Crystal record: MnAgIn2Se4 (I-42m)

The starting structure is a calculated one from the Alexandria database (agm004872730).

Method
Structure relaxed by PBEsol in the program GPAW. Relaxed separately: the machine-learned potential MACE-MPA-0.

Computing times, on virtual CPUs of a shared Intel Xeon server
Method | k-points | One run
PBEsol (GPAW) | 8×8×8 | 2.7 min on 8 CPUs
r2SCAN (VASP) | 8×8×8 | not given
v2-sregTM (VASP) | 8×8×8 | not given
HSE06 (VASP) | 4×4×4 | not given
MACE-MPA-0 | n/a | under 1 s on 1 CPU
PBEsol+DMFT (w2dynamics) | 6×6×6 | not given
One run is the wall time to compute the 8-atom cell from scratch, at fixed geometry with those k-points, plus any analysis of its bands, orbitals and charges, which differs between methods. DMFT's k-points and times are for primitive cells, which can have fewer atoms, and one run covers its bands and all the iterations of its loop.

The formation energy's elemental references include antiferromagnetic fcc Mn. The density of states is a broadened average over interpolated bands, and can be 20% or more from the value at the Fermi level itself. The spins were started parallel, and another order may lie lower. The k-mesh alone can make changes of about 3% in the density of states, so its trend here is hardly resolved.

Structure
{"space_group": "I-42m (No. 121)", "abc_angstrom": [6.085, 6.085, 11.702], "angles": [90, 90, 90], "sites": [["Mn", "2b", 0, 0, 0.5], ["Se", "8i", 0.2609, 0.2609, 0.1152], ["Ag", "2a", 0, 0, 0], ["In", "4d", 0, 0.5, 0.25]]}

Properties
Property | PBEsol | MACE-MPA-0
Formation energy (eV/atom) | −0.308 | −0.427
Spin moment per atom (μB) | 0.53 | n/a
Volume per atom (Å³) | 27.08 | 29.02
Bulk modulus (GPa) | n/a | 35
Density of states within 0.4 eV of E_F (states/eV per atom) | 0.31 | n/a

It has no band gap in PBEsol, and the states at the Fermi level are mainly Mn d, In s and Se p. Dynamical mean-field theory (PBEsol+DMFT in w2dynamics; U = 6 eV and J = 0.76 eV on Mn d; a static U of 3 eV on Se p) describes the paramagnet at 600 K. Such results depend on U and J, and some true Mott insulators stay metals. The paramagnet is a metal whose carriers scatter strongly off the large moments of Mn, so no mass enhancement is given. It has unscreened d moments of up to 4.2 μB.

Stability
At 0 K, MACE-MPA-0 finds no imaginary vibration in a supercell of 64 atoms.